Relaxed structures: Fe2Ni3

The amount of Mn in Fe2Ni3 was varied, by putting it in place of one Ni atom (next to 12 Ni) in cells of 35, 20 and 10 atoms. In each cell the atoms and the lattice relaxed.

Mn substituting for Ni (next to 12 Ni) in Fe2Ni3 (R-3m), 4.76% Mn, spin-polarized, relaxed in PBE:
{"group": "R-3", "cell": {"a": 6.651, "c": 31.056}, "sites": [["Fe", "6c", 0, 0, 0.2018], ["Fe", "18f", 0.048, 0.2378, 0.8681], ["Fe", "18f", 0.0493, 0.2386, 0.4652], ["Mn", "3a", 0, 0, 0], ["Ni", "6c", 0, 0, 0.3996], ["Ni", "18f", 0.0453, 0.2369, 0.6667], ["Ni", "18f", 0.0461, 0.2379, 0.2673], ["Ni", "18f", 0.0491, 0.242, 0.0665]]}

Mn substituting for Ni (next to 12 Ni) in Fe2Ni3 (R-3m), 8.33% Mn, spin-polarized, relaxed in PBE:
{"group": "R-3m", "cell": {"a": 5.033, "c": 31.082}, "sites": [["Fe", "6c", 0, 0, 0.201], ["Fe", "18h", 0.001, 0.5005, 0.2015], ["Mn", "3a", 0, 0, 0], ["Ni", "6c", 0, 0, 0.399], ["Ni", "9e", 0, 0.5, 0], ["Ni", "18h", 0.0042, 0.5021, 0.4001]]}

Mn substituting for Ni (next to 12 Ni) in Fe2Ni3 (R-3m), 16.7% Mn, spin-polarized, relaxed in PBE:
10
Lattice="1.2555 2.1746 0 1.2555 -2.1746 0 0 -1.4497 -20.7285" pbc="T T T"
Ni 1.255 -2.175 -18.681
Fe 1.255 -0.725 -16.612
Fe 1.255 0.725 -14.448
Ni 1.255 -2.175 -12.414
Ni 1.255 -0.725 -10.364
Ni 1.255 0.725 -8.314
Fe 1.255 -2.175 -6.28
Fe 1.255 -0.725 -4.117
Ni 1.255 0.725 -2.048
Mn 0 0 0
